Relaxed structures: LaPdSi

In LaPdSi, every Pd atom was replaced by Co, Ni or Pt. Each began in the structure of LaPdSi, and the atoms and the lattice relaxed within its symmetry.

LaPdSi (I41md), relaxed in rev-vdW-DF2 (VASP):
{"group": "I4_1md", "cell": {"a": 4.255, "c": 14.681}, "sites": [["La", "4a", 0, 0, 0.0002], ["Pd", "4a", 0, 0, 0.5862], ["Si", "4a", 0, 0, 0.4188]]}

LaPdSi (I41md), relaxed in r2SCAN+rVV10 (our DFT code):
{"group": "I4_1md", "cell": {"a": 4.264, "c": 14.637}, "sites": [["La", "4a", 0, 0, 0.9999], ["Pd", "4a", 0, 0, 0.5866], ["Si", "4a", 0, 0, 0.4188]]}

LaPdSi (I41md), relaxed in MS1 (VASP):
{"group": "I4_1md", "cell": {"a": 4.271, "c": 14.6}, "sites": [["La", "4a", 0, 0, 0.9997], ["Pd", "4a", 0, 0, 0.5868], ["Si", "4a", 0, 0, 0.4187]]}

LaPdSi (I41md), relaxed in HSEsol (our DFT code):
{"group": "I4_1md", "cell": {"a": 4.232, "c": 14.571}, "sites": [["La", "4a", 0, 0, 0.9996], ["Pd", "4a", 0, 0, 0.5865], ["Si", "4a", 0, 0, 0.419]]}

LaPdSi (I41md), relaxed in WC (SIESTA):
{"group": "I4_1md", "cell": {"a": 4.244, "c": 14.634}, "sites": [["La", "4a", 0, 0, 0], ["Pd", "4a", 0, 0, 0.5864], ["Si", "4a", 0, 0, 0.4188]]}

LaCoSi (I41md), relaxed in r2SCAN (our DFT code):
{"group": "I4_1md", "cell": {"a": 4.242, "c": 13.413}, "sites": [["Co", "4a", 0, 0, 0.5915], ["La", "4a", 0, 0, 0.9955], ["Si", "4a", 0, 0, 0.4182]]}

LaCoSi (I41md), relaxed in PBEsol (our DFT code):
{"group": "I4_1md", "cell": {"a": 4.185, "c": 13.309}, "sites": [["Co", "4a", 0, 0, 0.5909], ["La", "4a", 0, 0, 0.9964], ["Si", "4a", 0, 0, 0.4179]]}

LaCoSi (I41md), relaxed in rev-vdW-DF2 (VASP):
{"group": "I4_1md", "cell": {"a": 4.211, "c": 13.452}, "sites": [["Co", "4a", 0, 0, 0.5905], ["La", "4a", 0, 0, 0.9968], ["Si", "4a", 0, 0, 0.4179]]}

LaCoSi (I41md), relaxed in r2SCAN+rVV10 (our DFT code):
{"group": "I4_1md", "cell": {"a": 4.227, "c": 13.373}, "sites": [["Co", "4a", 0, 0, 0.5915], ["La", "4a", 0, 0, 0.9956], ["Si", "4a", 0, 0, 0.4181]]}

LaCoSi (I41md), relaxed in MS1 (VASP):
{"group": "I4_1md", "cell": {"a": 4.237, "c": 13.294}, "sites": [["Co", "4a", 0, 0, 0.5932], ["La", "4a", 0, 0, 0.9941], ["Si", "4a", 0, 0, 0.4179]]}

LaCoSi (I41md), relaxed in HSE06 (our DFT code):
{"group": "I4_1md", "cell": {"a": 4.29, "c": 12.956}, "sites": [["Co", "4a", 0, 0, 0.5975], ["La", "4a", 0, 0, 0.9903], ["Si", "4a", 0, 0, 0.4174]]}

LaCoSi (I41md), relaxed in WC (SIESTA):
{"group": "I4_1md", "cell": {"a": 4.177, "c": 13.457}, "sites": [["Co", "4a", 0, 0, 0.5899], ["La", "4a", 0, 0, 0.9974], ["Si", "4a", 0, 0, 0.418]]}

LaNiSi (I41md), relaxed in rev-vdW-DF2 (VASP):
{"group": "I4_1md", "cell": {"a": 4.167, "c": 13.955}, "sites": [["La", "4a", 0, 0, 0.9989], ["Ni", "4a", 0, 0, 0.5877], ["Si", "4a", 0, 0, 0.4186]]}

LaNiSi (I41md), relaxed in r2SCAN+rVV10 (our DFT code):
{"group": "I4_1md", "cell": {"a": 4.176, "c": 13.909}, "sites": [["La", "4a", 0, 0, 0.9983], ["Ni", "4a", 0, 0, 0.5882], ["Si", "4a", 0, 0, 0.4187]]}

LaNiSi (I41md), relaxed in MS1 (VASP):
{"group": "I4_1md", "cell": {"a": 4.175, "c": 13.904}, "sites": [["La", "4a", 0, 0, 0.9982], ["Ni", "4a", 0, 0, 0.5884], ["Si", "4a", 0, 0, 0.4186]]}

LaPtSi (I41md), relaxed in PBEsol (our DFT code):
{"group": "I4_1md", "cell": {"a": 4.235, "c": 14.449}, "sites": [["La", "4a", 0, 0, 0.9991], ["Pt", "4a", 0, 0, 0.5871], ["Si", "4a", 0, 0, 0.419]]}

LaPtSi (I41md), relaxed in rev-vdW-DF2 (VASP):
{"group": "I4_1md", "cell": {"a": 4.256, "c": 14.599}, "sites": [["La", "4a", 0, 0, 0.9993], ["Pt", "4a", 0, 0, 0.5869], ["Si", "4a", 0, 0, 0.419]]}

LaPtSi (I41md), relaxed in r2SCAN+rVV10 (our DFT code):
{"group": "I4_1md", "cell": {"a": 4.263, "c": 14.537}, "sites": [["La", "4a", 0, 0, 0.999], ["Pt", "4a", 0, 0, 0.5872], ["Si", "4a", 0, 0, 0.419]]}

LaPtSi (I41md), relaxed in MS1 (VASP):
{"group": "I4_1md", "cell": {"a": 4.266, "c": 14.477}, "sites": [["La", "4a", 0, 0, 0.9988], ["Pt", "4a", 0, 0, 0.5875], ["Si", "4a", 0, 0, 0.4189]]}

LaPtSi (I41md), relaxed in HSEsol (our DFT code):
{"group": "I4_1md", "cell": {"a": 4.23, "c": 14.481}, "sites": [["La", "4a", 0, 0, 0.9993], ["Pt", "4a", 0, 0, 0.5869], ["Si", "4a", 0, 0, 0.419]]}

LaPtSi (I41md), relaxed in HSE06 (our DFT code):
{"group": "I4_1md", "cell": {"a": 4.262, "c": 14.585}, "sites": [["La", "4a", 0, 0, 0.9993], ["Pt", "4a", 0, 0, 0.5869], ["Si", "4a", 0, 0, 0.419]]}

LaPtSi (I41md), relaxed in WC (SIESTA):
{"group": "I4_1md", "cell": {"a": 4.25, "c": 14.533}, "sites": [["La", "4a", 0, 0, 0.9994], ["Pt", "4a", 0, 0, 0.5869], ["Si", "4a", 0, 0, 0.4189]]}

LaCoSi (I41md), held on the lattice of LaPdSi, relaxed in r2SCAN (our DFT code):
{"group": "I4_1md", "cell": {"a": 4.282, "c": 14.673}, "sites": [["Co", "4a", 0, 0, 0.5867], ["La", "4a", 0, 0, 0], ["Si", "4a", 0, 0, 0.4185]]}

LaCoSi (I41md), held on the lattice of LaPdSi, relaxed in PBEsol (our DFT code):
{"group": "I4_1md", "cell": {"a": 4.233, "c": 14.522}, "sites": [["Co", "4a", 0, 0, 0.5863], ["La", "4a", 0, 0, 0.0006], ["Si", "4a", 0, 0, 0.4182]]}

LaCoSi (I41md), held on the lattice of LaPdSi, relaxed in rev-vdW-DF2 (VASP):
{"group": "I4_1md", "cell": {"a": 4.255, "c": 14.68}, "sites": [["Co", "4a", 0, 0, 0.5859], ["La", "4a", 0, 0, 0.0011], ["Si", "4a", 0, 0, 0.4182]]}

LaCoSi (I41md), held on the lattice of LaPdSi, relaxed in r2SCAN+rVV10 (our DFT code):
{"group": "I4_1md", "cell": {"a": 4.264, "c": 14.636}, "sites": [["Co", "4a", 0, 0, 0.5865], ["La", "4a", 0, 0, 0.0002], ["Si", "4a", 0, 0, 0.4184]]}

LaCoSi (I41md), held on the lattice of LaPdSi, relaxed in MS1 (VASP):
{"group": "I4_1md", "cell": {"a": 4.27, "c": 14.605}, "sites": [["Co", "4a", 0, 0, 0.5872], ["La", "4a", 0, 0, 0.999], ["Si", "4a", 0, 0, 0.419]]}

LaCoSi (I41md), held on the lattice of LaPdSi, relaxed in HSE06 (our DFT code):
{"group": "I4_1md", "cell": {"a": 4.266, "c": 14.7}, "sites": [["Co", "4a", 0, 0, 0.5808], ["La", "4a", 0, 0, 0.0027], ["Si", "4a", 0, 0, 0.4218]]}

LaCoSi (I41md), held on the lattice of LaPdSi, relaxed in WC (SIESTA):
{"group": "I4_1md", "cell": {"a": 4.244, "c": 14.634}, "sites": [["Co", "4a", 0, 0, 0.5862], ["La", "4a", 0, 0, 0.0007], ["Si", "4a", 0, 0, 0.4182]]}
